Relaxed structures: ZrTi2MoN2

One point defect at a time was put into ZrTi2MoN2: Ti-on-Mo antisite; H interstitial. The perfect cell has 24 atoms. Its lattice was held, and the atoms relaxed.

ZrTi2MoN2 (P2/m), relaxed in r2SCAN+SOC:
{"group": "P2/m", "cell": {"a": 4.873, "b": 3.036, "c": 10.543, "beta": 93.57}, "sites": [["Mo", "2m", 0.2367, 0, 0.3358], ["N", "1a", 0, 0, 0], ["N", "1c", 0, 0, 0.5], ["N", "2n", 0.4806, 0.5, 0.2574], ["Ti", "2n", 0.226, 0.5, 0.0876], ["Ti", "2n", 0.2555, 0.5, 0.5772], ["Zr", "2m", 0.2639, 0, 0.834]]}

A neutral Ti-on-Mo antisite in ZrTi2MoN2 (P2/m), 24-atom cell, relaxed in r2SCAN:
24
Lattice="4.8703 -3.0364 0.158 -4.8703 -3.0364 -0.158 -0.3159 3.0364 -10.5356" pbc="T T T"
N 4.537 0 -10.374
Ti -1.39 -1.52 -9.632
Ti -1.39 1.52 -9.632
Zr -3.846 0 -8.912
Zr 1.024 0 -8.753
N -2.582 -1.518 -7.893
N 2.289 -1.518 -7.735
Mo -1.37 -3.036 -7.017
Mo -1.364 0 -7.038
Ti -3.813 -1.513 -6.21
Ti 1.057 -1.523 -6.052
N -0.126 -3.036 -5.269
N -0.137 0 -5.268
Ti -1.337 -1.505 -4.494
Ti 3.533 -1.532 -4.336
Mo 1.083 -3.036 -3.506
Ti 1.089 0 -3.5
N -2.623 -1.531 -2.805
N 2.247 -1.506 -2.647
Zr -1.356 -3.036 -1.803
Zr 3.469 -3.036 -1.608
Ti 1.052 -4.56 -0.891
Ti 1.052 -1.512 -0.891
N -0.019 -3.036 -0.002

A neutral Ti-on-Mo antisite in ZrTi2MoN2 (P2/m), 24-atom cell, relaxed in PBEsol:
24
Lattice="4.8398 -3.0184 0.1473 -4.8398 -3.0184 -0.1473 -0.294 3.0184 -10.438" pbc="T T T"
N 4.532 0 -10.289
Ti -1.354 -1.511 -9.536
Ti -1.354 1.511 -9.536
Zr -3.788 0 -8.826
Zr 1.052 0 -8.676
N -2.537 -1.509 -7.811
N 2.303 -1.509 -7.664
Mo -1.349 0 -6.962
Mo -1.354 -3.018 -6.939
Ti -3.781 -1.504 -6.148
Ti 1.059 -1.514 -6.001
N -0.123 -3.018 -5.215
N -0.129 0 -5.219
Ti -1.325 -1.495 -4.45
Ti 3.514 -1.523 -4.303
Mo 1.084 -3.018 -3.481
Ti 1.083 0 -3.481
N -2.61 -1.521 -2.779
N 2.23 -1.497 -2.631
Zr -1.355 -3.018 -1.782
Zr 3.441 -3.018 -1.597
Ti 1.045 -4.53 -0.89
Ti 1.045 -1.506 -0.89
N -0.017 -3.018 -0.001

A neutral Ti-on-Mo antisite in ZrTi2MoN2 (P2/m), 24-atom cell, relaxed in r2SCAN+SOC:
24
Lattice="4.8705 -3.0357 0.1579 -4.8705 -3.0357 -0.1579 -0.3156 3.0357 -10.5378" pbc="T T T"
N 4.537 0 -10.377
Ti -1.39 -1.52 -9.634
Ti -1.39 1.52 -9.634
Zr -3.845 0 -8.914
Zr 1.024 0 -8.755
N -2.582 -1.518 -7.895
N 2.288 -1.518 -7.737
Mo -1.369 -3.036 -7.02
Mo -1.364 0 -7.039
Ti -3.813 -1.513 -6.211
Ti 1.058 -1.523 -6.053
N -0.125 -3.036 -5.27
N -0.136 0 -5.269
Ti -1.336 -1.505 -4.495
Ti 3.534 -1.531 -4.337
Mo 1.083 -3.036 -3.507
Ti 1.089 0 -3.5
N -2.623 -1.53 -2.805
N 2.248 -1.505 -2.647
Zr -1.356 -3.036 -1.803
Zr 3.469 -3.036 -1.608
Ti 1.052 -4.559 -0.892
Ti 1.052 -1.512 -0.892
N -0.02 -3.036 -0.002

A neutral H interstitial in ZrTi2MoN2 (P2/m), 24-atom cell, relaxed in r2SCAN:
{"group": "C2/m", "cell": {"a": 9.746, "b": 6.073, "c": 11.333, "beta": 111.84}, "sites": [["H", "2d", 0, 0.5, 0.5], ["Mo", "4i", 0.049, 0.5, 0.3363], ["Mo", "4i", 0.0497, 0, 0.3347], ["N", "2a", 0, 0, 0], ["N", "2b", 0, 0.5, 0], ["N", "4i", 0.247, 0, 0.5003], ["N", "8j", 0.1118, 0.2498, 0.7432], ["Ti", "8j", 0.0688, 0.2501, 0.9122], ["Ti", "8j", 0.1601, 0.2495, 0.5772], ["Zr", "4i", 0.2146, 0, 0.1657], ["Zr", "4i", 0.2151, 0.5, 0.1655]]}

A neutral H interstitial in ZrTi2MoN2 (P2/m), 24-atom cell, relaxed in PBEsol:
{"group": "C2/m", "cell": {"a": 9.684, "b": 6.037, "c": 11.25, "beta": 112.09}, "sites": [["H", "2d", 0, 0.5, 0.5], ["Mo", "4i", 0.0488, 0.5, 0.3368], ["Mo", "4i", 0.0494, 0, 0.335], ["N", "2a", 0, 0, 0], ["N", "2b", 0, 0.5, 0], ["N", "4i", 0.2473, 0, 0.5002], ["N", "8j", 0.1105, 0.2498, 0.7426], ["Ti", "8j", 0.0682, 0.2502, 0.9119], ["Ti", "8j", 0.1605, 0.2495, 0.5774], ["Zr", "4i", 0.216, 0, 0.1655], ["Zr", "4i", 0.2165, 0.5, 0.1653]]}

A neutral H interstitial in ZrTi2MoN2 (P2/m), 24-atom cell, relaxed in r2SCAN+SOC:
{"group": "C2/m", "cell": {"a": 9.746, "b": 6.071, "c": 11.335, "beta": 111.84}, "sites": [["H", "2d", 0, 0.5, 0.5], ["Mo", "4i", 0.049, 0.5, 0.3363], ["Mo", "4i", 0.0497, 0, 0.3347], ["N", "2a", 0, 0, 0], ["N", "2b", 0, 0.5, 0], ["N", "4i", 0.247, 0, 0.5003], ["N", "8j", 0.1118, 0.2498, 0.7432], ["Ti", "8j", 0.0688, 0.2501, 0.9122], ["Ti", "8j", 0.1601, 0.2494, 0.5772], ["Zr", "4i", 0.2146, 0, 0.1657], ["Zr", "4i", 0.2151, 0.5, 0.1655]]}
